Relaxed structures: Ag3PTe4

Films of Ag3PTe4 with (100) faces were cut to different thicknesses. Each has the bulk's composition, and bare surfaces. Indices refer to the conventional cell of the ordered crystal (Pmn21). The in-plane lattice was held at the bulk's, and all atoms relaxed.

The (100) surface of Ag3PTe4 (Pmn21), 4.3 Å film, relaxed in HSE06:
8
Lattice="7.6408 0 0 0 7.3091 0 0 0 17.1042" pbc="T T F"
Te 5.596 6.5 6.482
Ag 3.093 7.247 6.919
P 6.25 0.34 8.552
Te 5.35 2.574 8.552
Ag 7.068 4.592 8.552
Te 1.024 6.836 8.552
Ag 3.093 7.247 10.185
Te 5.596 6.5 10.622

The (100) surface of Ag3PTe4 (Pmn21), 4.3 Å film, relaxed in PBEsol:
8
Lattice="7.5118 0 0 0 7.1889 0 0 0 17.1042" pbc="T T F"
Te 5.624 6.338 6.415
Ag 3.27 0.211 7.116
P 6.307 0.204 8.552
Te 4.946 2.303 8.552
Ag 6.21 4.625 8.552
Te 1.194 6.54 8.552
Ag 3.27 0.211 9.988
Te 5.624 6.338 10.689

The (100) surface of Ag3PTe4 (Pmn21), 4.3 Å film, relaxed in r2SCAN:
8
Lattice="7.6221 0 0 0 7.2936 0 0 0 17.1042" pbc="T T F"
Te 5.605 6.471 6.463
Ag 3.144 7.255 7.004
P 6.242 0.336 8.552
Te 5.271 2.553 8.552
Ag 6.916 4.624 8.552
Te 1.052 6.781 8.552
Ag 3.144 7.255 10.101
Te 5.605 6.471 10.641

The (100) surface of Ag3PTe4 (Pmn21), 8.6 Å film, relaxed in HSE06:
16
Lattice="7.6408 0 0 0 7.3091 0 0 0 21.429" pbc="T T F"
Te 5.507 6.091 6.708
Ag 2.973 6.61 7.386
Te 5.804 3.459 7.649
P 6.309 0.348 8.522
Te 0.919 6.703 9.059
Ag 0.349 3.978 9.183
Ag 5.071 4.123 10.254
Te 5.187 6.869 10.609
Te 2.454 3.215 10.82
Ag 2.569 0.469 11.175
Ag 7.292 0.323 12.246
Te 6.722 3.048 12.37
P 1.332 4.003 12.907
Te 1.837 7.113 13.78
Ag 4.668 2.955 14.043
Te 2.134 2.437 14.721

The (100) surface of Ag3PTe4 (Pmn21), 8.6 Å film, relaxed in PBEsol:
16
Lattice="7.5118 0 0 0 7.1889 0 0 0 21.429" pbc="T T F"
Te 5.375 5.98 6.728
Ag 2.949 6.473 7.58
Te 5.725 3.281 7.728
P 6.142 0.41 8.526
Te 0.873 6.598 9.151
Ag 0.288 3.932 9.304
Ag 5.019 4.087 10.261
Te 5.044 6.792 10.649
Te 2.467 3.198 10.78
Ag 2.493 0.493 11.168
Ag 7.224 0.338 12.125
Te 6.638 3.003 12.278
P 1.37 4.005 12.903
Te 1.787 6.876 13.701
Ag 4.562 2.878 13.849
Te 2.136 2.385 14.701

The (100) surface of Ag3PTe4 (Pmn21), 8.6 Å film, relaxed in r2SCAN:
16
Lattice="7.6221 0 0 0 7.2936 0 0 0 21.429" pbc="T T F"
Te 5.478 6.101 6.695
Ag 2.996 6.587 7.503
Te 5.785 3.429 7.636
P 6.278 0.367 8.545
Te 0.909 6.676 9.11
Ag 0.311 3.954 9.214
Ag 5.089 4.122 10.232
Te 5.143 6.864 10.645
Te 2.479 3.218 10.784
Ag 2.533 0.476 11.197
Ag 7.311 0.307 12.215
Te 6.713 3.029 12.319
P 1.344 4.014 12.884
Te 1.837 7.075 13.793
Ag 4.626 2.94 13.926
Te 2.144 2.454 14.734

The (100) surface of Ag3PTe4 (Pmn21), 13.0 Å film, relaxed in HSE06:
24
Lattice="7.6408 0 0 0 7.3091 0 0 0 25.7537" pbc="T T F"
Te 5.467 5.912 6.694
Ag 2.905 6.483 7.093
Te 5.759 3.319 7.797
P 6.261 0.262 8.427
Te 0.893 6.627 8.785
Ag 0.392 3.914 9.178
Ag 5.28 4.055 10.482
Te 5.199 6.854 10.552
Ag 2.599 0.464 10.673
Te 2.496 3.205 10.834
Ag 6.629 0.394 12.877
Te 6.613 3.201 12.877
P 1.333 4.007 12.877
Te 1.478 6.474 12.877
Te 2.496 3.205 14.92
Ag 2.599 0.464 15.081
Te 5.199 6.854 15.202
Ag 5.28 4.055 15.271
Ag 0.392 3.914 16.576
Te 0.893 6.627 16.969
P 6.261 0.262 17.327
Te 5.759 3.319 17.956
Ag 2.905 6.483 18.661
Te 5.467 5.912 19.06

The (100) surface of Ag3PTe4 (Pmn21), 13.0 Å film, relaxed in PBEsol:
24
Lattice="7.5118 0 0 0 7.1889 0 0 0 25.7537" pbc="T T F"
Te 5.363 5.832 6.77
Ag 2.888 6.398 7.298
Te 5.672 3.125 7.927
P 6.123 0.314 8.521
Te 0.869 6.483 8.905
Ag 0.354 3.821 9.304
Ag 5.226 3.975 10.531
Ag 2.543 0.497 10.671
Te 5.073 6.729 10.654
Te 2.522 3.183 10.812
Ag 6.494 0.392 12.877
Te 6.465 3.134 12.877
P 1.334 3.981 12.877
Te 1.467 6.467 12.877
Te 2.522 3.183 14.941
Ag 2.543 0.497 15.083
Te 5.073 6.729 15.1
Ag 5.226 3.975 15.223
Ag 0.354 3.821 16.45
Te 0.869 6.483 16.849
P 6.123 0.314 17.233
Te 5.672 3.125 17.826
Ag 2.888 6.398 18.456
Te 5.363 5.832 18.984

The (100) surface of Ag3PTe4 (Pmn21), 13.0 Å film, relaxed in r2SCAN:
24
Lattice="7.6221 0 0 0 7.2936 0 0 0 25.7537" pbc="T T F"
Te 5.44 5.903 6.686
Ag 2.92 6.461 7.201
Te 5.748 3.253 7.812
P 6.229 0.271 8.45
Te 0.885 6.605 8.835
Ag 0.364 3.887 9.224
Ag 5.31 4.032 10.478
Te 5.161 6.835 10.585
Ag 2.589 0.501 10.674
Te 2.525 3.224 10.817
Ag 6.597 0.402 12.877
Te 6.582 3.192 12.877
P 1.341 4.024 12.877
Te 1.474 6.507 12.877
Te 2.525 3.224 14.937
Ag 2.589 0.501 15.079
Te 5.161 6.835 15.169
Ag 5.31 4.032 15.276
Ag 0.364 3.887 16.53
Te 0.885 6.605 16.919
P 6.229 0.271 17.304
Te 5.748 3.253 17.941
Ag 2.92 6.461 18.553
Te 5.44 5.903 19.068

The (100) surface of Ag3PTe4 (Pmn21), 17.3 Å film, relaxed in HSE06:
32
Lattice="7.6408 0 0 0 7.3091 0 0 0 30.0785" pbc="T T F"
Te 5.456 5.946 6.656
Ag 2.896 6.477 7.163
Te 5.783 3.328 7.682
P 6.25 0.262 8.422
Te 0.865 6.612 8.845
Ag 0.377 3.888 9.165
Ag 5.224 4.051 10.33
Te 5.134 6.831 10.524
Ag 2.518 0.436 10.802
Te 2.519 3.18 10.798
Te 6.665 3.067 12.593
Ag 6.586 0.254 12.851
P 1.341 3.941 12.853
Te 1.482 6.413 13.021
Ag 5.167 3.97 14.73
Te 2.494 3.09 14.88
Te 5.146 6.745 15.199
Ag 2.474 0.315 15.348
Te 6.159 2.758 17.057
P 6.3 0.286 17.225
Ag 1.055 3.908 17.228
Te 0.976 6.722 17.486
Ag 5.123 4.09 19.277
Te 5.121 6.834 19.28
Te 2.507 3.176 19.554
Ag 2.417 0.396 19.748
Ag 7.264 0.233 20.914
Te 6.775 2.957 21.233
P 1.391 3.917 21.657
Te 1.858 6.983 22.396
Ag 4.745 2.822 22.915
Te 2.184 2.292 23.422

The (100) surface of Ag3PTe4 (Pmn21), 17.3 Å film, relaxed in PBEsol:
32
Lattice="7.5118 0 0 0 7.1889 0 0 0 30.0785" pbc="T T F"
Te 5.341 5.846 6.768
Ag 2.876 6.352 7.441
Te 5.688 3.134 7.829
P 6.112 0.306 8.537
Te 0.829 6.452 9.028
Ag 0.306 3.782 9.345
Ag 5.124 3.976 10.394
Te 4.999 6.711 10.655
Te 2.503 3.139 10.826
Ag 2.447 0.45 10.873
Te 6.496 2.993 12.597
Ag 6.449 0.248 12.884
P 1.309 3.907 12.901
Te 1.458 6.4 13.099
Ag 5.089 3.964 14.689
Te 2.493 3.069 14.94
Te 5.019 6.663 15.139
Ag 2.422 0.37 15.39
Te 6.053 2.805 16.98
P 6.203 0.312 17.177
Ag 1.063 3.843 17.194
Te 1.015 6.587 17.481
Ag 5.065 4.044 19.206
Te 5.009 6.733 19.253
Te 2.513 3.117 19.424
Ag 2.388 0.382 19.685
Ag 7.206 0.188 20.734
Te 6.683 2.857 21.05
P 1.4 3.901 21.542
Te 1.823 6.728 22.25
Ag 4.635 2.758 22.638
Te 2.17 2.252 23.311

The (100) surface of Ag3PTe4 (Pmn21), 17.3 Å film, relaxed in r2SCAN:
32
Lattice="7.6221 0 0 0 7.2936 0 0 0 30.0785" pbc="T T F"
Te 5.412 5.939 6.666
Ag 2.899 6.446 7.308
Te 5.752 3.274 7.697
P 6.207 0.271 8.46
Te 0.84 6.589 8.93
Ag 0.33 3.859 9.21
Ag 5.229 4.028 10.333
Te 5.074 6.809 10.571
Te 2.527 3.191 10.778
Ag 2.481 0.463 10.858
Te 6.627 3.041 12.582
Ag 6.538 0.241 12.858
P 1.333 3.947 12.853
Te 1.462 6.434 13.073
Ag 5.15 3.992 14.689
Te 2.505 3.089 14.888
Te 5.117 6.735 15.191
Ag 2.472 0.345 15.389
Te 6.16 2.787 17.006
P 6.289 0.301 17.226
Ag 1.085 3.888 17.221
Te 0.995 6.688 17.496
Ag 5.141 4.11 19.22
Te 5.095 6.837 19.3
Te 2.548 3.163 19.508
Ag 2.393 0.381 19.746
Ag 7.292 0.213 20.869
Te 6.782 2.942 21.149
P 1.415 3.918 21.618
Te 1.87 6.921 22.381
Ag 4.723 2.799 22.771
Te 2.21 2.292 23.412
